Relaxed structures: NiTiO3

In NiTiO3, one Ti atom in 8 was replaced by Al, Mo or W. All runs used one cell of 40 atoms, in which the atoms and the lattice relaxed.

Al substituting for Ti in NiTiO3 (R-3), 1 in 8, spin-polarized, not the ground state, relaxed in r2SCAN:
{"group": "R3", "cell": {"a": 10.0, "c": 13.643}, "sites": [["Al", "3a", 0, 0, 0.3546], ["Ni", "3a", 0, 0, 0.1522], ["Ni", "3a", 0, 0, 0.8499], ["Ni", "9b", 0.0022, 0.5021, 0.1494], ["Ni", "9b", 0.1678, 0.3358, 0.1811], ["O", "9b", 0.0003, 0.1513, 0.2549], ["O", "9b", 0.0063, 0.349, 0.7484], ["O", "9b", 0.0068, 0.8493, 0.747], ["O", "9b", 0.0103, 0.8272, 0.0814], ["O", "9b", 0.0155, 0.6755, 0.5852], ["O", "9b", 0.0159, 0.1765, 0.5858], ["O", "9b", 0.1586, 0.4826, 0.5863], ["O", "9b", 0.1757, 0.1573, 0.414], ["Ti", "3a", 0, 0, 0.6433], ["Ti", "9b", 0.1675, 0.3352, 0.6895], ["Ti", "9b", 0.1696, 0.83, 0.977]]}

Al substituting for Ti in NiTiO3 (R-3), 1 in 8, spin-polarized, not the ground state, relaxed in PBEsol:
{"group": "R3", "cell": {"a": 9.963, "c": 13.483}, "sites": [["Al", "3a", 0, 0, 0.3547], ["Ni", "3a", 0, 0, 0.1528], ["Ni", "3a", 0, 0, 0.8485], ["Ni", "9b", 0.0018, 0.5014, 0.1507], ["Ni", "9b", 0.1676, 0.8324, 0.1803], ["O", "9b", 0.0007, 0.1516, 0.2543], ["O", "9b", 0.0048, 0.348, 0.7492], ["O", "9b", 0.0051, 0.8482, 0.7479], ["O", "9b", 0.0107, 0.8287, 0.082], ["O", "9b", 0.0146, 0.1771, 0.5851], ["O", "9b", 0.015, 0.6766, 0.5843], ["O", "9b", 0.1604, 0.4841, 0.5851], ["O", "9b", 0.1732, 0.6829, 0.0814], ["Ti", "3a", 0, 0, 0.6437], ["Ti", "9b", 0.1673, 0.3349, 0.6889], ["Ti", "9b", 0.169, 0.8301, 0.9775]]}

Al substituting for Ti in NiTiO3 (R-3), 1 in 8, spin-polarized, not the ground state, relaxed in r2SCAN+rVV10:
{"group": "R3", "cell": {"a": 9.98, "c": 13.588}, "sites": [["Al", "3a", 0, 0, 0.3547], ["Ni", "3a", 0, 0, 0.152], ["Ni", "3a", 0, 0, 0.85], ["Ni", "9b", 0.0021, 0.5021, 0.1493], ["Ni", "9b", 0.1678, 0.3357, 0.1813], ["O", "9b", 0.0008, 0.1516, 0.2548], ["O", "9b", 0.0061, 0.3488, 0.7486], ["O", "9b", 0.0065, 0.8492, 0.7471], ["O", "9b", 0.0105, 0.8275, 0.0814], ["O", "9b", 0.0153, 0.6755, 0.5851], ["O", "9b", 0.0158, 0.1767, 0.5857], ["O", "9b", 0.1588, 0.4828, 0.5861], ["O", "9b", 0.1758, 0.1574, 0.4142], ["Ti", "3a", 0, 0, 0.6433], ["Ti", "9b", 0.1675, 0.3352, 0.6894], ["Ti", "9b", 0.1697, 0.83, 0.977]]}

Mo substituting for Ti in NiTiO3 (R-3), 1 in 8, spin-polarized, not the ground state, relaxed in r2SCAN (doubtful):
{"group": "R3", "cell": {"a": 10.061, "c": 13.776}, "sites": [["Mo", "3a", 0, 0, 0.3513], ["Ni", "3a", 0, 0, 0.1473], ["Ni", "3a", 0, 0, 0.8495], ["Ni", "9b", 0.1667, 0.8325, 0.1825], ["Ni", "9b", 0.1669, 0.8324, 0.4842], ["O", "9b", 0.0062, 0.35, 0.7471], ["O", "9b", 0.0082, 0.8509, 0.7476], ["O", "9b", 0.0087, 0.8258, 0.08], ["O", "9b", 0.0167, 0.6762, 0.5866], ["O", "9b", 0.0167, 0.1761, 0.5866], ["O", "9b", 0.1584, 0.0061, 0.251], ["O", "9b", 0.1595, 0.4847, 0.5871], ["O", "9b", 0.1681, 0.679, 0.0824], ["Ti", "3a", 0, 0, 0.6437], ["Ti", "9b", 0.0011, 0.4992, 0.3565], ["Ti", "9b", 0.002, 0.5023, 0.6445]]}

Mo substituting for Ti in NiTiO3 (R-3), 1 in 8, spin-polarized, not the ground state, relaxed in PBEsol:
{"group": "R3", "cell": {"a": 10.011, "c": 13.619}, "sites": [["Mo", "3a", 0, 0, 0.3506], ["Ni", "3a", 0, 0, 0.1475], ["Ni", "3a", 0, 0, 0.8479], ["Ni", "9b", 0.1664, 0.8324, 0.1819], ["Ni", "9b", 0.1668, 0.8331, 0.4854], ["O", "9b", 0.0048, 0.3494, 0.7479], ["O", "9b", 0.0056, 0.849, 0.7483], ["O", "9b", 0.01, 0.8261, 0.0811], ["O", "9b", 0.0152, 0.6767, 0.586], ["O", "9b", 0.0152, 0.1764, 0.5856], ["O", "9b", 0.1571, 0.0059, 0.2512], ["O", "9b", 0.162, 0.4867, 0.5867], ["O", "9b", 0.1704, 0.6758, 0.0816], ["Ti", "3a", 0, 0, 0.6444], ["Ti", "9b", 0.0018, 0.5, 0.3557], ["Ti", "9b", 0.0043, 0.5028, 0.6451]]}

Mo substituting for Ti in NiTiO3 (R-3), 1 in 8, spin-polarized, not the ground state, relaxed in r2SCAN+rVV10 (doubtful):
{"group": "R3", "cell": {"a": 10.04, "c": 13.718}, "sites": [["Mo", "3a", 0, 0, 0.3513], ["Ni", "3a", 0, 0, 0.1472], ["Ni", "3a", 0, 0, 0.8498], ["Ni", "9b", 0.1667, 0.8323, 0.1826], ["Ni", "9b", 0.1671, 0.8324, 0.4841], ["O", "9b", 0.0058, 0.3499, 0.7472], ["O", "9b", 0.0079, 0.8508, 0.7477], ["O", "9b", 0.0088, 0.826, 0.0802], ["O", "9b", 0.0165, 0.1762, 0.5864], ["O", "9b", 0.0166, 0.6763, 0.5865], ["O", "9b", 0.1584, 0.0057, 0.2508], ["O", "9b", 0.1598, 0.4848, 0.587], ["O", "9b", 0.1676, 0.6787, 0.0824], ["Ti", "3a", 0, 0, 0.6438], ["Ti", "9b", 0.001, 0.4992, 0.3565], ["Ti", "9b", 0.0018, 0.5022, 0.6446]]}

W substituting for Ti in NiTiO3 (R-3), 1 in 8, spin-polarized, not the ground state, relaxed in r2SCAN (doubtful):
{"group": "R3", "cell": {"a": 10.06, "c": 13.811}, "sites": [["Ni", "3a", 0, 0, 0.1444], ["Ni", "3a", 0, 0, 0.8495], ["Ni", "9b", 0.1663, 0.8323, 0.1828], ["Ni", "9b", 0.1672, 0.3347, 0.4846], ["O", "9b", 0.0066, 0.3506, 0.7472], ["O", "9b", 0.008, 0.8508, 0.7476], ["O", "9b", 0.0091, 0.8246, 0.0797], ["O", "9b", 0.0164, 0.176, 0.5869], ["O", "9b", 0.0164, 0.6762, 0.5867], ["O", "9b", 0.1564, 0.0059, 0.2517], ["O", "9b", 0.1598, 0.4851, 0.5874], ["O", "9b", 0.1706, 0.6769, 0.0817], ["Ti", "3a", 0, 0, 0.644], ["Ti", "9b", 0.0021, 0.4994, 0.3563], ["Ti", "9b", 0.0037, 0.5035, 0.6449], ["W", "3a", 0, 0, 0.3495]]}

W substituting for Ti in NiTiO3 (R-3), 1 in 8, spin-polarized, not the ground state, relaxed in PBEsol:
{"group": "R3", "cell": {"a": 10.025, "c": 13.647}, "sites": [["Ni", "3a", 0, 0, 0.1445], ["Ni", "3a", 0, 0, 0.8473], ["Ni", "9b", 0.0003, 0.501, 0.8494], ["Ni", "9b", 0.1662, 0.3343, 0.486], ["O", "9b", 0.005, 0.8486, 0.7481], ["O", "9b", 0.006, 0.3504, 0.748], ["O", "9b", 0.01, 0.8255, 0.0807], ["O", "9b", 0.015, 0.1765, 0.586], ["O", "9b", 0.0151, 0.6767, 0.586], ["O", "9b", 0.1569, 0.0069, 0.2529], ["O", "9b", 0.1628, 0.487, 0.5861], ["O", "9b", 0.1691, 0.1612, 0.4141], ["Ti", "3a", 0, 0, 0.6446], ["Ti", "9b", 0.0037, 0.5008, 0.3555], ["Ti", "9b", 0.0084, 0.5054, 0.6456], ["W", "3a", 0, 0, 0.3489]]}

W substituting for Ti in NiTiO3 (R-3), 1 in 8, spin-polarized, not the ground state, relaxed in r2SCAN+rVV10 (doubtful):
{"group": "R3", "cell": {"a": 10.037, "c": 13.751}, "sites": [["Ni", "3a", 0, 0, 0.1443], ["Ni", "3a", 0, 0, 0.8497], ["Ni", "9b", 0.1664, 0.8322, 0.1829], ["Ni", "9b", 0.1673, 0.3349, 0.4846], ["O", "9b", 0.006, 0.3503, 0.7474], ["O", "9b", 0.0077, 0.8507, 0.7478], ["O", "9b", 0.0092, 0.8249, 0.0799], ["O", "9b", 0.0162, 0.1761, 0.5867], ["O", "9b", 0.0162, 0.6764, 0.5866], ["O", "9b", 0.1564, 0.0054, 0.2513], ["O", "9b", 0.1601, 0.4852, 0.5873], ["O", "9b", 0.1701, 0.6767, 0.0818], ["Ti", "3a", 0, 0, 0.6441], ["Ti", "9b", 0.002, 0.4994, 0.3562], ["Ti", "9b", 0.0033, 0.5033, 0.645], ["W", "3a", 0, 0, 0.3494]]}
